Relaxed structures: WMo3S6Se2

Hydrostatic pressure was applied to WMo3S6Se2. The atoms and the lattice relaxed at each pressure.

WMo3S6Se2 (Cm), relaxed in LDA (SIESTA):
{"group": "Cm", "cell": {"a": 25.065, "b": 3.164, "c": 5.475, "beta": 102.46}, "sites": [["Mo", "2a", 0.1239, 0.5, 0.289], ["Mo", "2a", 0.3734, 0, 0.7099], ["Mo", "2a", 0.3737, 0.5, 0.2036], ["S", "2a", 0.06, 0.5, 0.8948], ["S", "2a", 0.0611, 0, 0.3953], ["S", "2a", 0.1872, 0.5, 0.0194], ["S", "2a", 0.3097, 0, 0.9783], ["S", "2a", 0.3112, 0.5, 0.4775], ["S", "2a", 0.437, 0, 0.1026], ["Se", "2a", 0.1949, 0, 0.527], ["Se", "2a", 0.4443, 0.5, 0.6101], ["W", "2a", 0.1236, 0, 0.7925]]}

WMo3S6Se2 (Cm), at 1.5 GPa, relaxed in r2SCAN+D3(BJ) (VASP):
{"group": "Cm", "cell": {"a": 25.181, "b": 3.188, "c": 5.518, "beta": 102.55}, "sites": [["Mo", "2a", 0.1239, 0.5, 0.2891], ["Mo", "2a", 0.3737, 0, 0.7101], ["Mo", "2a", 0.3738, 0.5, 0.2044], ["S", "2a", 0.0607, 0.5, 0.8943], ["S", "2a", 0.0616, 0, 0.3957], ["S", "2a", 0.1868, 0.5, 0.019], ["S", "2a", 0.3106, 0, 0.9791], ["S", "2a", 0.3119, 0.5, 0.4782], ["S", "2a", 0.4367, 0, 0.1029], ["Se", "2a", 0.1935, 0, 0.526], ["Se", "2a", 0.443, 0.5, 0.6093], ["W", "2a", 0.1238, 0, 0.7918]]}

WMo3S6Se2 (Cm), at 1.5 GPa, relaxed in PBE+D3(BJ) (VASP):
{"group": "Cm", "cell": {"a": 24.743, "b": 3.167, "c": 5.482, "beta": 102.69}, "sites": [["Mo", "2a", 0.1238, 0.5, 0.2892], ["Mo", "2a", 0.3736, 0, 0.7098], ["Mo", "2a", 0.3738, 0.5, 0.2042], ["S", "2a", 0.0589, 0.5, 0.8933], ["S", "2a", 0.0598, 0, 0.3935], ["S", "2a", 0.1885, 0.5, 0.0214], ["S", "2a", 0.3089, 0, 0.9775], ["S", "2a", 0.3102, 0.5, 0.4762], ["S", "2a", 0.4383, 0, 0.1043], ["Se", "2a", 0.1955, 0, 0.5276], ["Se", "2a", 0.4449, 0.5, 0.6111], ["W", "2a", 0.1237, 0, 0.7919]]}

WMo3S6Se2 (Cm), at 1.5 GPa, relaxed in LDA (SIESTA):
{"group": "Cm", "cell": {"a": 24.653, "b": 3.152, "c": 5.453, "beta": 102.65}, "sites": [["Mo", "2a", 0.1238, 0.5, 0.2891], ["Mo", "2a", 0.3734, 0, 0.7099], ["Mo", "2a", 0.3737, 0.5, 0.2035], ["S", "2a", 0.0588, 0.5, 0.8937], ["S", "2a", 0.0598, 0, 0.3937], ["S", "2a", 0.1884, 0.5, 0.021], ["S", "2a", 0.3086, 0, 0.9773], ["S", "2a", 0.3101, 0.5, 0.4758], ["S", "2a", 0.4383, 0, 0.1039], ["Se", "2a", 0.196, 0, 0.5282], ["Se", "2a", 0.4454, 0.5, 0.6114], ["W", "2a", 0.1236, 0, 0.7925]]}

WMo3S6Se2 (Cm), at 3 GPa, relaxed in r2SCAN+D3(BJ) (VASP):
{"group": "Cm", "cell": {"a": 24.826, "b": 3.175, "c": 5.497, "beta": 102.69}, "sites": [["Mo", "2a", 0.1239, 0.5, 0.2891], ["Mo", "2a", 0.3737, 0, 0.7101], ["Mo", "2a", 0.3739, 0.5, 0.2044], ["S", "2a", 0.0597, 0.5, 0.8934], ["S", "2a", 0.0606, 0, 0.3945], ["S", "2a", 0.1878, 0.5, 0.0202], ["S", "2a", 0.3096, 0, 0.9782], ["S", "2a", 0.3109, 0.5, 0.477], ["S", "2a", 0.4377, 0, 0.1039], ["Se", "2a", 0.1945, 0, 0.5269], ["Se", "2a", 0.444, 0.5, 0.6104], ["W", "2a", 0.1238, 0, 0.7918]]}

WMo3S6Se2 (Cm), at 3 GPa, relaxed in PBE+D3(BJ) (VASP):
{"group": "Cm", "cell": {"a": 24.436, "b": 3.154, "c": 5.459, "beta": 102.81}, "sites": [["Mo", "2a", 0.1238, 0.5, 0.2892], ["Mo", "2a", 0.3735, 0, 0.7098], ["Mo", "2a", 0.3738, 0.5, 0.2042], ["S", "2a", 0.0581, 0.5, 0.8925], ["S", "2a", 0.0589, 0, 0.3923], ["S", "2a", 0.1894, 0.5, 0.0225], ["S", "2a", 0.308, 0, 0.9767], ["S", "2a", 0.3093, 0.5, 0.475], ["S", "2a", 0.4393, 0, 0.1053], ["Se", "2a", 0.1964, 0, 0.5284], ["Se", "2a", 0.4458, 0.5, 0.6121], ["W", "2a", 0.1237, 0, 0.7918]]}

WMo3S6Se2 (Cm), at 3 GPa, relaxed in LDA (SIESTA):
{"group": "Cm", "cell": {"a": 24.36, "b": 3.14, "c": 5.433, "beta": 102.77}, "sites": [["Mo", "2a", 0.1237, 0.5, 0.2889], ["Mo", "2a", 0.3734, 0, 0.71], ["Mo", "2a", 0.3738, 0.5, 0.2036], ["S", "2a", 0.058, 0.5, 0.893], ["S", "2a", 0.0589, 0, 0.3925], ["S", "2a", 0.1893, 0.5, 0.022], ["S", "2a", 0.3078, 0, 0.9767], ["S", "2a", 0.3092, 0.5, 0.4747], ["S", "2a", 0.4393, 0, 0.1049], ["Se", "2a", 0.1968, 0, 0.5289], ["Se", "2a", 0.4463, 0.5, 0.6125], ["W", "2a", 0.1236, 0, 0.7924]]}

WMo3S6Se2 (Cm), at 6 GPa, relaxed in r2SCAN+D3(BJ) (VASP):
{"group": "Cm", "cell": {"a": 24.323, "b": 3.152, "c": 5.457, "beta": 102.88}, "sites": [["Mo", "2a", 0.1261, 0, 0.7956], ["Mo", "2a", 0.1264, 0.5, 0.29], ["Mo", "2a", 0.3762, 0, 0.7108], ["S", "2a", 0.0608, 0.5, 0.8947], ["S", "2a", 0.1905, 0, 0.5248], ["S", "2a", 0.1918, 0.5, 0.023], ["S", "2a", 0.3107, 0, 0.978], ["S", "2a", 0.4409, 0.5, 0.6073], ["S", "2a", 0.4417, 0, 0.1077], ["Se", "2a", 0.0546, 0, 0.3881], ["Se", "2a", 0.3041, 0.5, 0.4718], ["W", "2a", 0.3762, 0.5, 0.2083]]}

WMo3S6Se2 (Cm), at 6 GPa, relaxed in PBE+D3(BJ) (VASP):
{"group": "Cm", "cell": {"a": 23.993, "b": 3.13, "c": 5.417, "beta": 102.96}, "sites": [["Mo", "2a", 0.1262, 0, 0.7958], ["Mo", "2a", 0.1265, 0.5, 0.2903], ["Mo", "2a", 0.3763, 0, 0.7107], ["S", "2a", 0.0593, 0.5, 0.8933], ["S", "2a", 0.192, 0, 0.5267], ["S", "2a", 0.1934, 0.5, 0.0243], ["S", "2a", 0.3091, 0, 0.9758], ["S", "2a", 0.4426, 0.5, 0.6094], ["S", "2a", 0.4432, 0, 0.1085], ["Se", "2a", 0.0529, 0, 0.3865], ["Se", "2a", 0.3023, 0.5, 0.4704], ["W", "2a", 0.3763, 0.5, 0.2082]]}

WMo3S6Se2 (Cm), at 6 GPa, relaxed in LDA (SIESTA):
{"group": "Cm", "cell": {"a": 23.945, "b": 3.118, "c": 5.395, "beta": 102.92}, "sites": [["Mo", "2a", 0.1237, 0.5, 0.2889], ["Mo", "2a", 0.3733, 0, 0.71], ["Mo", "2a", 0.3738, 0.5, 0.2036], ["S", "2a", 0.0568, 0.5, 0.8919], ["S", "2a", 0.0575, 0, 0.3906], ["S", "2a", 0.1906, 0.5, 0.0235], ["S", "2a", 0.3065, 0, 0.9759], ["S", "2a", 0.308, 0.5, 0.473], ["S", "2a", 0.4407, 0, 0.1063], ["Se", "2a", 0.1981, 0, 0.5299], ["Se", "2a", 0.4475, 0.5, 0.614], ["W", "2a", 0.1236, 0, 0.7922]]}
